Crystal record: Ni2CoGa (F-43m)

This crystal was built from Mn2CoGa (F-43m) by replacing Mn by Ni.

r2SCAN: meta-GGA DFT (our DFT code), gave the structure
HSE06: hybrid DFT (our DFT code), relaxed for itself
PBEsol: plane-wave DFT (our DFT code), relaxed for itself

Computing times, on virtual CPUs of a shared AMD EPYC server
Method | k-points | One run
r2SCAN (our DFT code) | 12×12×12 | 55 s on 1 CPU
PBEsol (our DFT code) | 12×12×12 | 32 s on 1 CPU
MS2 (VASP) | 12×12×12 | not given
OFR2 (VASP) | 12×12×12 | not given
HSE06 (our DFT code) | 10×10×10 | 65 s on 8 CPUs
RPA@PBEsol (VASP) | n/a | not given
PBEsol+DMFT (w2dynamics) | 18×18×18 | not given
One run is the wall time to compute the 4-atom cell from scratch, at fixed geometry with those k-points, plus any analysis of its bands, orbitals and charges, which differs between methods. The RPA's time for a cell covers about twenty starts of its program, on the primitive cell and several k-meshes, which count as one run. DMFT's k-points and times are for primitive cells, which can have fewer atoms, and one run covers its bands and all the iterations of its loop.

A machine-learned potential finds that this structure, once disturbed, distorts and gains at least 27 meV per atom. r2SCAN tends to overstate a metal's moments. HSE06 tends to make a metal's bands too wide and its moments too large, so a GGA is often nearer to measurement. The density of states is a broadened average over interpolated bands, and can be 20% or more from the value at the Fermi level itself. Bulk Ni2CoGa was computed with parallel spins. At its relaxed geometry under PBEsol, one antiparallel start ends within 15 meV per magnetic atom, so the true order is left open. That test may not hold for r2SCAN, which finds much larger moments.

The crystal is cubic (F-43m). Its primitive cell in POSCAR format:
Ni2CoGa
1.0
0 2.8309 2.8309
2.8309 0 2.8309
2.8309 2.8309 0
Ni Co Ga
2 1 1
Direct
0 0 0
0.75 0.75 0.75
0.5 0.5 0.5
0.25 0.25 0.25

Formation energy (eV/atom): r2SCAN gives −0.160, HSE06 gives −0.275, PBEsol gives −0.171
Spin moment per atom (μB): r2SCAN gives 0.63, HSE06 gives 0.76, PBEsol gives 0.42
Volume per atom (Å³): r2SCAN gives 11.34, HSE06 gives 11.70, PBEsol gives 11.03
Density of states at E_F (states/eV per atom): r2SCAN gives 0.83, HSE06 gives 0.42, PBEsol gives 1.45
Highest phonon at Γ (cm⁻¹): r2SCAN gives 267, PBEsol gives 265

It has no band gap in r2SCAN, and the states at the Fermi level are mainly Ni d and Co d. It has none in HSE06 either. Dynamical mean-field theory (PBEsol+DMFT in w2dynamics; U = 7.3 eV and J = 0.88 eV on Co d; U = 8.5 eV and J = 0.93 eV on Ni d) describes the paramagnet at 600 K. Such results depend on U and J. The paramagnet is a Fermi liquid. It has a mass enhancement of 2.3 and unscreened d moments of up to 0.8 μB.

At 0 K, r2SCAN finds no imaginary vibration at the zone centre, though PBEsol finds it unstable against strain. The RPA's numerical error is about 5 meV per atom in a crystal with a clear gap and 15 in one without (40 in a magnetic metal), or at times three times that, so it doesn't resolve smaller differences. Its formation energies count from magnetic elements whose own energies can be 0.1 to 0.2 eV per atom off. In RPA@PBEsol (VASP), at the r2SCAN geometry and so with some strain energy, this crystal's formation energy from the elements is −0.179 eV/atom.